Relaxed structures: Ga3AlNAs3

Biaxial strain was applied to Ga3AlNAs3 in the (001) plane. Positive strain is tensile. Indices refer to the conventional cell of the ordered crystal (Pm). The atoms and the rest of the lattice relaxed, so that the only stress is the imposed one.

Ga3AlNAs3 (Pm), relaxed in optB86b-vdW (VASP):
{"group": "Pm", "cell": {"a": 6.245, "b": 3.767, "c": 6.633, "beta": 90.65}, "sites": [["Al", "1b", 0.528, 0.5, 0.215], ["As", "1a", 0.1305, 0, 0.6472], ["As", "1b", 0.1251, 0.5, 0.1829], ["As", "1b", 0.6279, 0.5, 0.8391], ["Ga", "1a", 0.5207, 0, 0.6226], ["Ga", "1a", 0.9385, 0, 0.3294], ["Ga", "1b", 0.0171, 0.5, 0.8363], ["N", "1a", 0.6162, 0, 0.3275]]}

Ga3AlNAs3 (Pm), relaxed in r2SCAN+D3(BJ) (our DFT code):
{"group": "Pm", "cell": {"a": 6.181, "b": 3.731, "c": 6.562, "beta": 90.58}, "sites": [["Al", "1b", 0.5278, 0.5, 0.2135], ["As", "1a", 0.1304, 0, 0.6485], ["As", "1b", 0.125, 0.5, 0.1824], ["As", "1b", 0.6276, 0.5, 0.8381], ["Ga", "1a", 0.52, 0, 0.623], ["Ga", "1a", 0.9401, 0, 0.3301], ["Ga", "1b", 0.016, 0.5, 0.8363], ["N", "1a", 0.6171, 0, 0.3281]]}

Ga3AlNAs3 (Pm), relaxed in B3LYP (our DFT code):
{"group": "Pm", "cell": {"a": 6.297, "b": 3.801, "c": 6.687, "beta": 90.49}, "sites": [["Al", "1b", 0.5258, 0.5, 0.2118], ["As", "1a", 0.1301, 0, 0.6492], ["As", "1b", 0.1238, 0.5, 0.1814], ["As", "1b", 0.6288, 0.5, 0.8377], ["Ga", "1a", 0.5197, 0, 0.6238], ["Ga", "1a", 0.9411, 0, 0.3308], ["Ga", "1b", 0.0162, 0.5, 0.8357], ["N", "1a", 0.6184, 0, 0.3296]]}

Ga3AlNAs3 (Pm), relaxed in HSE06 (VASP):
{"group": "Pm", "cell": {"a": 6.204, "b": 3.75, "c": 6.589, "beta": 90.6}, "sites": [["Al", "1b", 0.5274, 0.5, 0.2134], ["As", "1a", 0.1304, 0, 0.6482], ["As", "1b", 0.1243, 0.5, 0.1826], ["As", "1b", 0.6279, 0.5, 0.8382], ["Ga", "1a", 0.5205, 0, 0.6229], ["Ga", "1a", 0.9393, 0, 0.3299], ["Ga", "1b", 0.0169, 0.5, 0.8359], ["N", "1a", 0.6173, 0, 0.3289]]}

Ga3AlNAs3 (Pm), relaxed in LDA (CP2K):
{"group": "Pm", "cell": {"a": 6.158, "b": 3.723, "c": 6.54, "beta": 90.68}, "sites": [["Al", "1b", 0.5282, 0.5, 0.2146], ["As", "1a", 0.1303, 0, 0.6478], ["As", "1b", 0.1247, 0.5, 0.1832], ["As", "1b", 0.6275, 0.5, 0.8382], ["Ga", "1a", 0.5203, 0, 0.6228], ["Ga", "1a", 0.9395, 0, 0.3294], ["Ga", "1b", 0.0169, 0.5, 0.8362], ["N", "1a", 0.6165, 0, 0.3278]]}

Ga3AlNAs3 (Pm), -0.5% biaxial strain in the (001) plane, relaxed in r2SCAN (our DFT code):
{"group": "Pm", "cell": {"a": 6.178, "b": 3.73, "c": 6.611, "beta": 90.53}, "sites": [["Al", "1b", 0.5278, 0.5, 0.2139], ["As", "1a", 0.1301, 0, 0.6478], ["As", "1b", 0.1246, 0.5, 0.181], ["As", "1b", 0.6271, 0.5, 0.8385], ["Ga", "1a", 0.5205, 0, 0.6231], ["Ga", "1a", 0.9407, 0, 0.3304], ["Ga", "1b", 0.016, 0.5, 0.8361], ["N", "1a", 0.6172, 0, 0.3291]]}

Ga3AlNAs3 (Pm), -0.5% biaxial strain in the (001) plane, relaxed in PBEsol (our DFT code):
{"group": "Pm", "cell": {"a": 6.161, "b": 3.728, "c": 6.602, "beta": 90.62}, "sites": [["Al", "1b", 0.5291, 0.5, 0.2159], ["As", "1a", 0.1302, 0, 0.6466], ["As", "1b", 0.1248, 0.5, 0.1819], ["As", "1b", 0.6264, 0.5, 0.8393], ["Ga", "1a", 0.5213, 0, 0.6222], ["Ga", "1a", 0.939, 0, 0.3294], ["Ga", "1b", 0.017, 0.5, 0.8362], ["N", "1a", 0.6161, 0, 0.3285]]}

Ga3AlNAs3 (Pm), -0.5% biaxial strain in the (001) plane, relaxed in optB86b-vdW (VASP):
{"group": "Pm", "cell": {"a": 6.214, "b": 3.748, "c": 6.653, "beta": 90.6}, "sites": [["Al", "1b", 0.5283, 0.5, 0.2156], ["As", "1a", 0.1302, 0, 0.6463], ["As", "1b", 0.1254, 0.5, 0.1816], ["As", "1b", 0.627, 0.5, 0.8401], ["Ga", "1a", 0.5212, 0, 0.6227], ["Ga", "1a", 0.939, 0, 0.3293], ["Ga", "1b", 0.017, 0.5, 0.8363], ["N", "1a", 0.6159, 0, 0.3281]]}

Ga3AlNAs3 (Pm), -0.5% biaxial strain in the (001) plane, relaxed in B3LYP (our DFT code):
{"group": "Pm", "cell": {"a": 6.258, "b": 3.792, "c": 6.701, "beta": 90.48}, "sites": [["Al", "1b", 0.5261, 0.5, 0.2124], ["As", "1a", 0.1297, 0, 0.6487], ["As", "1b", 0.1239, 0.5, 0.1807], ["As", "1b", 0.6279, 0.5, 0.8384], ["Ga", "1a", 0.5203, 0, 0.6239], ["Ga", "1a", 0.9416, 0, 0.3306], ["Ga", "1b", 0.0165, 0.5, 0.8356], ["N", "1a", 0.618, 0, 0.3298]]}

Ga3AlNAs3 (Pm), -0.5% biaxial strain in the (001) plane, relaxed in HSE06 (VASP):
{"group": "Pm", "cell": {"a": 6.172, "b": 3.731, "c": 6.617, "beta": 90.56}, "sites": [["Al", "1b", 0.5277, 0.5, 0.2141], ["As", "1a", 0.1301, 0, 0.6471], ["As", "1b", 0.1245, 0.5, 0.1812], ["As", "1b", 0.627, 0.5, 0.8393], ["Ga", "1a", 0.521, 0, 0.623], ["Ga", "1a", 0.9399, 0, 0.3299], ["Ga", "1b", 0.0169, 0.5, 0.8359], ["N", "1a", 0.617, 0, 0.3296]]}

Ga3AlNAs3 (Pm), +0.5% biaxial strain in the (001) plane, relaxed in r2SCAN (our DFT code):
{"group": "Pm", "cell": {"a": 6.241, "b": 3.768, "c": 6.573, "beta": 90.58}, "sites": [["Al", "1b", 0.5273, 0.5, 0.2128], ["As", "1a", 0.1308, 0, 0.6495], ["As", "1b", 0.124, 0.5, 0.1833], ["As", "1b", 0.6288, 0.5, 0.8367], ["Ga", "1a", 0.5196, 0, 0.623], ["Ga", "1a", 0.9398, 0, 0.3306], ["Ga", "1b", 0.016, 0.5, 0.836], ["N", "1a", 0.6178, 0, 0.3282]]}

Ga3AlNAs3 (Pm), +0.5% biaxial strain in the (001) plane, relaxed in PBEsol (our DFT code):
{"group": "Pm", "cell": {"a": 6.223, "b": 3.765, "c": 6.56, "beta": 90.7}, "sites": [["Al", "1b", 0.5284, 0.5, 0.2148], ["As", "1a", 0.1309, 0, 0.6482], ["As", "1b", 0.1242, 0.5, 0.1845], ["As", "1b", 0.6283, 0.5, 0.8373], ["Ga", "1a", 0.5203, 0, 0.6222], ["Ga", "1a", 0.938, 0, 0.3294], ["Ga", "1b", 0.0172, 0.5, 0.836], ["N", "1a", 0.6167, 0, 0.3275]]}

Ga3AlNAs3 (Pm), +0.5% biaxial strain in the (001) plane, relaxed in optB86b-vdW (VASP):
{"group": "Pm", "cell": {"a": 6.277, "b": 3.786, "c": 6.613, "beta": 90.68}, "sites": [["Al", "1b", 0.5277, 0.5, 0.2144], ["As", "1a", 0.1308, 0, 0.6481], ["As", "1b", 0.1248, 0.5, 0.1842], ["As", "1b", 0.6288, 0.5, 0.8381], ["Ga", "1a", 0.5202, 0, 0.6225], ["Ga", "1a", 0.938, 0, 0.3294], ["Ga", "1b", 0.0172, 0.5, 0.8362], ["N", "1a", 0.6165, 0, 0.3271]]}

Ga3AlNAs3 (Pm), +0.5% biaxial strain in the (001) plane, relaxed in B3LYP (our DFT code):
{"group": "Pm", "cell": {"a": 6.321, "b": 3.831, "c": 6.667, "beta": 90.5}, "sites": [["Al", "1b", 0.5256, 0.5, 0.2111], ["As", "1a", 0.1302, 0, 0.6503], ["As", "1b", 0.1233, 0.5, 0.1826], ["As", "1b", 0.6293, 0.5, 0.8367], ["Ga", "1a", 0.5196, 0, 0.6237], ["Ga", "1a", 0.9409, 0, 0.3308], ["Ga", "1b", 0.0164, 0.5, 0.8354], ["N", "1a", 0.6187, 0, 0.3294]]}

Ga3AlNAs3 (Pm), +0.5% biaxial strain in the (001) plane, relaxed in HSE06 (VASP):
{"group": "Pm", "cell": {"a": 6.234, "b": 3.768, "c": 6.569, "beta": 90.63}, "sites": [["Al", "1b", 0.5271, 0.5, 0.2129], ["As", "1a", 0.1308, 0, 0.649], ["As", "1b", 0.124, 0.5, 0.1838], ["As", "1b", 0.6287, 0.5, 0.8372], ["Ga", "1a", 0.52, 0, 0.6228], ["Ga", "1a", 0.9389, 0, 0.33], ["Ga", "1b", 0.0169, 0.5, 0.8358], ["N", "1a", 0.6176, 0, 0.3285]]}

Ga3AlNAs3 (Pm), +1% biaxial strain in the (001) plane, relaxed in r2SCAN (our DFT code):
{"group": "Pm", "cell": {"a": 6.272, "b": 3.786, "c": 6.556, "beta": 90.6}, "sites": [["Al", "1b", 0.527, 0.5, 0.2123], ["As", "1a", 0.131, 0, 0.6503], ["As", "1b", 0.1236, 0.5, 0.1843], ["As", "1b", 0.6295, 0.5, 0.8358], ["Ga", "1a", 0.5192, 0, 0.6229], ["Ga", "1a", 0.9395, 0, 0.3306], ["Ga", "1b", 0.016, 0.5, 0.8358], ["N", "1a", 0.6181, 0, 0.3279]]}

Ga3AlNAs3 (Pm), +1% biaxial strain in the (001) plane, relaxed in PBEsol (our DFT code):
{"group": "Pm", "cell": {"a": 6.254, "b": 3.784, "c": 6.54, "beta": 90.73}, "sites": [["Al", "1b", 0.5282, 0.5, 0.2144], ["As", "1a", 0.1312, 0, 0.649], ["As", "1b", 0.1238, 0.5, 0.1857], ["As", "1b", 0.6292, 0.5, 0.8364], ["Ga", "1a", 0.5199, 0, 0.6221], ["Ga", "1a", 0.9375, 0, 0.3294], ["Ga", "1b", 0.0173, 0.5, 0.8358], ["N", "1a", 0.617, 0, 0.3271]]}

Ga3AlNAs3 (Pm), +1% biaxial strain in the (001) plane, relaxed in optB86b-vdW (VASP):
{"group": "Pm", "cell": {"a": 6.308, "b": 3.805, "c": 6.594, "beta": 90.72}, "sites": [["Al", "1b", 0.5274, 0.5, 0.2139], ["As", "1a", 0.1311, 0, 0.649], ["As", "1b", 0.1245, 0.5, 0.1854], ["As", "1b", 0.6296, 0.5, 0.8371], ["Ga", "1a", 0.5198, 0, 0.6224], ["Ga", "1a", 0.9376, 0, 0.3295], ["Ga", "1b", 0.0172, 0.5, 0.8361], ["N", "1a", 0.6167, 0, 0.3266]]}

Ga3AlNAs3 (Pm), +1% biaxial strain in the (001) plane, relaxed in r2SCAN+D3(BJ) (our DFT code):
{"group": "Pm", "cell": {"a": 6.243, "b": 3.768, "c": 6.525, "beta": 90.64}, "sites": [["Al", "1b", 0.5273, 0.5, 0.2125], ["As", "1a", 0.1311, 0, 0.6502], ["As", "1b", 0.1244, 0.5, 0.1846], ["As", "1b", 0.6292, 0.5, 0.8362], ["Ga", "1a", 0.5192, 0, 0.6229], ["Ga", "1a", 0.9393, 0, 0.3302], ["Ga", "1b", 0.016, 0.5, 0.8361], ["N", "1a", 0.6177, 0, 0.3273]]}

Ga3AlNAs3 (Pm), +1% biaxial strain in the (001) plane, relaxed in B3LYP (our DFT code):
{"group": "Pm", "cell": {"a": 6.352, "b": 3.85, "c": 6.651, "beta": 90.51}, "sites": [["Al", "1b", 0.5254, 0.5, 0.2105], ["As", "1a", 0.1305, 0, 0.651], ["As", "1b", 0.123, 0.5, 0.1835], ["As", "1b", 0.63, 0.5, 0.8359], ["Ga", "1a", 0.5193, 0, 0.6236], ["Ga", "1a", 0.9406, 0, 0.3309], ["Ga", "1b", 0.0164, 0.5, 0.8353], ["N", "1a", 0.619, 0, 0.3292]]}

Ga3AlNAs3 (Pm), +1% biaxial strain in the (001) plane, relaxed in HSE06 (VASP):
{"group": "Pm", "cell": {"a": 6.265, "b": 3.787, "c": 6.562, "beta": 90.63}, "sites": [["Al", "1b", 0.5268, 0.5, 0.2124], ["As", "1a", 0.131, 0, 0.6497], ["As", "1b", 0.1236, 0.5, 0.1846], ["As", "1b", 0.6294, 0.5, 0.8364], ["Ga", "1a", 0.5197, 0, 0.6228], ["Ga", "1a", 0.9386, 0, 0.3301], ["Ga", "1b", 0.0169, 0.5, 0.8356], ["N", "1a", 0.618, 0, 0.3284]]}

Ga3AlNAs3 (Pm), +1% biaxial strain in the (001) plane, relaxed in LDA (CP2K):
{"group": "Pm", "cell": {"a": 6.22, "b": 3.76, "c": 6.501, "beta": 90.74}, "sites": [["Al", "1b", 0.5276, 0.5, 0.2139], ["As", "1a", 0.131, 0, 0.6492], ["As", "1b", 0.124, 0.5, 0.1854], ["As", "1b", 0.6293, 0.5, 0.8364], ["Ga", "1a", 0.5194, 0, 0.6229], ["Ga", "1a", 0.9386, 0, 0.3293], ["Ga", "1b", 0.0169, 0.5, 0.8357], ["N", "1a", 0.6171, 0, 0.3272]]}

Ga3AlNAs3 (Pm), +1% biaxial strain in the (001) plane, other dimensions held, relaxed in r2SCAN (our DFT code):
{"group": "Pm", "cell": {"a": 6.272, "b": 3.786, "c": 6.592, "beta": 90.56}, "sites": [["Al", "1b", 0.527, 0.5, 0.2125], ["As", "1a", 0.1308, 0, 0.6499], ["As", "1b", 0.1233, 0.5, 0.1833], ["As", "1b", 0.6292, 0.5, 0.8361], ["Ga", "1a", 0.5195, 0, 0.623], ["Ga", "1a", 0.9399, 0, 0.3309], ["Ga", "1b", 0.016, 0.5, 0.8357], ["N", "1a", 0.6182, 0, 0.3286]]}

Ga3AlNAs3 (Pm), +1% biaxial strain in the (001) plane, other dimensions held, relaxed in PBEsol (our DFT code):
{"group": "Pm", "cell": {"a": 6.254, "b": 3.784, "c": 6.581, "beta": 90.67}, "sites": [["Al", "1b", 0.5282, 0.5, 0.2146], ["As", "1a", 0.131, 0, 0.6486], ["As", "1b", 0.1235, 0.5, 0.1845], ["As", "1b", 0.6288, 0.5, 0.8367], ["Ga", "1a", 0.5202, 0, 0.6222], ["Ga", "1a", 0.9381, 0, 0.3298], ["Ga", "1b", 0.0172, 0.5, 0.8357], ["N", "1a", 0.6171, 0, 0.3279]]}

Ga3AlNAs3 (Pm), +1% biaxial strain in the (001) plane, other dimensions held, relaxed in optB86b-vdW (VASP):
{"group": "Pm", "cell": {"a": 6.308, "b": 3.805, "c": 6.633, "beta": 90.65}, "sites": [["Al", "1b", 0.5274, 0.5, 0.2141], ["As", "1a", 0.1309, 0, 0.6485], ["As", "1b", 0.1242, 0.5, 0.1842], ["As", "1b", 0.6292, 0.5, 0.8375], ["Ga", "1a", 0.52, 0, 0.6225], ["Ga", "1a", 0.9381, 0, 0.3298], ["Ga", "1b", 0.0171, 0.5, 0.836], ["N", "1a", 0.6169, 0, 0.3274]]}

Ga3AlNAs3 (Pm), +1% biaxial strain in the (001) plane, other dimensions held, relaxed in B3LYP (our DFT code):
{"group": "Pm", "cell": {"a": 6.352, "b": 3.85, "c": 6.666, "beta": 90.44}, "sites": [["Al", "1b", 0.5254, 0.5, 0.2107], ["As", "1a", 0.1304, 0, 0.6508], ["As", "1b", 0.1229, 0.5, 0.1831], ["As", "1b", 0.6298, 0.5, 0.836], ["Ga", "1a", 0.5194, 0, 0.6237], ["Ga", "1a", 0.9407, 0, 0.331], ["Ga", "1b", 0.0163, 0.5, 0.8353], ["N", "1a", 0.6191, 0, 0.3295]]}

Ga3AlNAs3 (Pm), +1% biaxial strain in the (001) plane, other dimensions held, relaxed in HSE06 (VASP):
{"group": "Pm", "cell": {"a": 6.265, "b": 3.787, "c": 6.589, "beta": 90.61}, "sites": [["Al", "1b", 0.5268, 0.5, 0.2126], ["As", "1a", 0.1308, 0, 0.6493], ["As", "1b", 0.1234, 0.5, 0.1838], ["As", "1b", 0.6292, 0.5, 0.8366], ["Ga", "1a", 0.5199, 0, 0.6228], ["Ga", "1a", 0.9389, 0, 0.3303], ["Ga", "1b", 0.0169, 0.5, 0.8356], ["N", "1a", 0.6181, 0, 0.3289]]}
